Relaxed structures: TaHf2S4Se2

In TaHf2S4Se2, every Hf atom was replaced by Ti, V, Sn or W. Each began in the structure of TaHf2S4Se2, and the atoms and the lattice relaxed within its symmetry.

TaHf2S4Se2 (P3m1), unstable to distortion according to a learned potential, relaxed in rev-vdW-DF2 (VASP):
{"group": "P3m1", "cell": {"a": 3.489, "c": 19.239}, "sites": [["Hf", "1a", 0, 0, 0.3533], ["Hf", "1b", "1/3", "2/3", 0.6735], ["S", "1a", 0, 0, 0.592], ["S", "1a", 0, 0, 0.7554], ["S", "1b", "1/3", "2/3", 0.2715], ["S", "1b", "1/3", "2/3", 0.435], ["Se", "1b", "1/3", "2/3", 0.0866], ["Se", "1b", "1/3", "2/3", 0.9128], ["Ta", "1a", 0, 0, 0.9996]]}

TaSn2S4Se2 (P3m1), unstable to distortion according to a learned potential, relaxed in rev-vdW-DF2 (VASP):
{"group": "P3m1", "cell": {"a": 3.55, "c": 19.004}, "sites": [["S", "1a", 0, 0, 0.5858], ["S", "1a", 0, 0, 0.7572], ["S", "1b", "1/3", "2/3", 0.2724], ["S", "1b", "1/3", "2/3", 0.4437], ["Se", "1b", "1/3", "2/3", 0.084], ["Se", "1b", "1/3", "2/3", 0.9101], ["Sn", "1a", 0, 0, 0.3581], ["Sn", "1b", "1/3", "2/3", 0.6713], ["Ta", "1a", 0, 0, 0.9968]]}

TaTi2S4Se2 (P3m1), held on the lattice of TaHf2S4Se2, relaxed in rev-vdW-DF2 (VASP):
{"group": "P3m1", "cell": {"a": 3.489, "c": 19.239}, "sites": [["S", "1a", 0, 0, 0.5938], ["S", "1a", 0, 0, 0.7467], ["S", "1b", "1/3", "2/3", 0.2815], ["S", "1b", "1/3", "2/3", 0.4345], ["Se", "1b", "1/3", "2/3", 0.0855], ["Se", "1b", "1/3", "2/3", 0.9113], ["Ta", "1a", 0, 0, 0.9984], ["Ti", "1a", 0, 0, 0.358], ["Ti", "1b", "1/3", "2/3", 0.6699]]}
